Computed properties of Sr3Mn2O5Br2 (I4/mmm)

Sr3Mn2O5Br2 was built from Sr3Fe2O5Br2 (I4/mmm) by replacing Fe by Ru, then replacing Ru by Mn.

Method
VASP relaxed the cell in PBEsol, with PBE PAW potentials (O, Mn_pv, Br, Sr_sv), a 520 eV cutoff, Gaussian smearing of 0.1 eV. A copy was also relaxed with the machine-learned potential MACE-MPA-0.

Computing times, on virtual CPUs of a shared server
Method | k-points | One run
PBEsol (VASP) | 8×8×8 | 3.8 min on 12 CPUs
MACE-MPA-0 | n/a | under 1 s on 1 CPU
One run is the wall time to compute the 12-atom cell from scratch, at fixed geometry with those k-points, plus any analysis of its bands, orbitals and charges, which differs between methods.

The density of states is a broadened average over interpolated bands, and can be 20% or more from the value at the Fermi level itself. PBEsol often misses the gap of magnetic compounds like this one. The formation energy's elemental references include the Br2 molecule and antiferromagnetic fcc Mn. The spins were started parallel, and another order may lie lower.

Structure
The crystal is tetragonal (I4/mmm). Its primitive cell in extended XYZ format, in Å:
12
Lattice="0 -3.9298 0 -3.9298 0 0 1.9649 -1.9649 -12.703" pbc="T T T"
O -1.965 -3.93 -10.629
O 0 -1.965 -2.074
O -1.965 -3.93 -2.074
O -1.965 -1.965 0
O 0 -1.965 -10.629
Mn -1.965 -1.965 -1.892
Mn 0 -3.93 -10.811
Br -1.965 -1.965 -5.032
Br 0 -3.93 -7.671
Sr 0 -3.93 -3.647
Sr -1.965 -1.965 -9.056
Sr 0 0 0

Properties
Formation energy (eV/atom): PBEsol gives −2.343
Spin moment per atom (μB): PBEsol gives 0.67
Volume per atom (Å³): PBEsol gives 16.35, MACE-MPA-0 gives 19.49
Bulk modulus (GPa): MACE-MPA-0 gives 30
Density of states within 0.4 eV of E_F (states/eV per atom): PBEsol gives 0.16

It has no band gap in PBEsol, and the states at the Fermi level are mainly Mn d and O p.

Stability
At 0 K, MACE-MPA-0 finds no imaginary vibration in a supercell of 48 atoms.